Relaxed structures: VPd14Al

One point defect at a time was put into VPd14Al: Pd vacancy (site 2 of 5); V-on-Pd antisite (site 4 of 5). The perfect cell has 32 atoms. Its lattice was held, and the atoms relaxed.

VPd14Al (P4/mmm), relaxed in r2SCAN (VASP):
{"group": "P4/mmm", "cell": {"a": 5.509, "c": 7.752}, "sites": [["Al", "1c", 0.5, 0.5, 0], ["Pd", "1b", 0, 0, 0.5], ["Pd", "1d", 0.5, 0.5, 0.5], ["Pd", "2e", 0, 0.5, 0.5], ["Pd", "2f", 0, 0.5, 0], ["Pd", "8r", 0.249, 0.249, 0.2395], ["V", "1a", 0, 0, 0]]}

VPd14Al (P4/mmm), relaxed in PBEsol (VASP):
{"group": "P4/mmm", "cell": {"a": 5.455, "c": 7.698}, "sites": [["Al", "1c", 0.5, 0.5, 0], ["Pd", "1b", 0, 0, 0.5], ["Pd", "1d", 0.5, 0.5, 0.5], ["Pd", "2e", 0, 0.5, 0.5], ["Pd", "2f", 0, 0.5, 0], ["Pd", "8r", 0.2489, 0.2489, 0.2413], ["V", "1a", 0, 0, 0]]}

A neutral Pd vacancy (site 2 of 5) in VPd14Al (P4/mmm), 32-atom cell, spin-polarized, relaxed in r2SCAN (VASP):
{"group": "I4/mmm", "cell": {"a": 7.792, "c": 15.504}, "sites": [["Al", "4e", 0, 0, 0.2506], ["Pd", "2a", 0, 0, 0], ["Pd", "4c", 0, 0.5, 0], ["Pd", "8f", 0.25, 0.25, 0.25], ["Pd", "8h", 0.2495, 0.2495, 0.5], ["Pd", "16n", 0, 0.2477, 0.373], ["Pd", "16n", 0, 0.2519, 0.1291], ["V", "4d", 0, 0.5, 0.25]]}

A neutral Pd vacancy (site 2 of 5) in VPd14Al (P4/mmm), 32-atom cell, spin-polarized, relaxed in PBEsol (VASP):
{"group": "I4/mmm", "cell": {"a": 7.715, "c": 15.396}, "sites": [["Al", "4e", 0, 0, 0.2506], ["Pd", "2a", 0, 0, 0], ["Pd", "4c", 0, 0.5, 0], ["Pd", "8f", 0.25, 0.25, 0.25], ["Pd", "8h", 0.2492, 0.2492, 0.5], ["Pd", "16n", 0, 0.249, 0.3728], ["Pd", "16n", 0, 0.2525, 0.1291], ["V", "4d", 0, 0.5, 0.25]]}

A neutral V-on-Pd antisite (site 4 of 5) in VPd14Al (P4/mmm), 32-atom cell, spin-polarized, relaxed in r2SCAN (VASP):
{"group": "Fmmm", "cell": {"a": 11.019, "b": 11.019, "c": 15.504}, "sites": [["Al", "8h", 0, 0.24, 0.5], ["Pd", "4b", 0, 0, 0.5], ["Pd", "8c", 0, 0.25, 0.25], ["Pd", "8d", 0.25, 0, 0.25], ["Pd", "8e", 0.25, 0.25, 0], ["Pd", "8f", 0.25, 0.25, 0.25], ["Pd", "8i", 0, 0, 0.2479], ["Pd", "32p", 0.1227, 0.1229, 0.1161], ["Pd", "32p", 0.1259, 0.1252, 0.378], ["V", "4a", 0, 0, 0], ["V", "8g", 0.2411, 0, 0.5]]}

A neutral V-on-Pd antisite (site 4 of 5) in VPd14Al (P4/mmm), 32-atom cell, spin-polarized, relaxed in PBEsol (VASP):
{"group": "Fmmm", "cell": {"a": 10.911, "b": 10.911, "c": 15.396}, "sites": [["Al", "8h", 0, 0.2395, 0.5], ["Pd", "4b", 0, 0, 0.5], ["Pd", "8c", 0, 0.25, 0.25], ["Pd", "8d", 0.25, 0, 0.25], ["Pd", "8e", 0.25, 0.25, 0], ["Pd", "8f", 0.25, 0.25, 0.25], ["Pd", "8i", 0, 0, 0.2482], ["Pd", "32p", 0.1225, 0.1229, 0.1162], ["Pd", "32p", 0.1265, 0.1248, 0.3781], ["V", "4a", 0, 0, 0], ["V", "8g", 0.244, 0, 0.5]]}
